Relaxed structures: IrMnSb

A uniaxial stress strained IrMnSb along [001]. Positive strain is tensile. The atoms and the rest of the lattice relaxed, so that the only stress is the imposed one.

IrMnSb (F-43m), -2.4% uniaxial strain along [001], spin-polarized, relaxed in PBEsol (VASP):
{"group": "I-4m2", "cell": {"a": 4.304, "c": 5.885}, "sites": [["Ir", "2a", 0, 0, 0], ["Mn", "2c", 0, 0.5, 0.25], ["Sb", "2d", 0, 0.5, 0.75]]}

IrMnSb (F-43m), -1.2% uniaxial strain along [001], spin-polarized, relaxed in PBEsol (VASP):
{"group": "I-4m2", "cell": {"a": 4.284, "c": 5.958}, "sites": [["Ir", "2a", 0, 0, 0], ["Mn", "2c", 0, 0.5, 0.25], ["Sb", "2d", 0, 0.5, 0.75]]}

IrMnSb (F-43m), +1.2% uniaxial strain along [001], spin-polarized, relaxed in PBEsol (VASP):
{"group": "I-4m2", "cell": {"a": 4.244, "c": 6.102}, "sites": [["Ir", "2a", 0, 0, 0], ["Mn", "2c", 0, 0.5, 0.25], ["Sb", "2d", 0, 0.5, 0.75]]}

IrMnSb (F-43m), +2.4% uniaxial strain along [001], spin-polarized, relaxed in PBEsol (VASP):
{"group": "I-4m2", "cell": {"a": 4.225, "c": 6.175}, "sites": [["Ir", "2a", 0, 0, 0], ["Mn", "2c", 0, 0.5, 0.25], ["Sb", "2d", 0, 0.5, 0.75]]}

IrMnSb (F-43m), +2.4% uniaxial strain along [001], other dimensions held, spin-polarized, relaxed in PBEsol (VASP):
{"group": "I-4m2", "cell": {"a": 4.264, "c": 6.175}, "sites": [["Ir", "2a", 0, 0, 0], ["Mn", "2c", 0, 0.5, 0.25], ["Sb", "2d", 0, 0.5, 0.75]]}
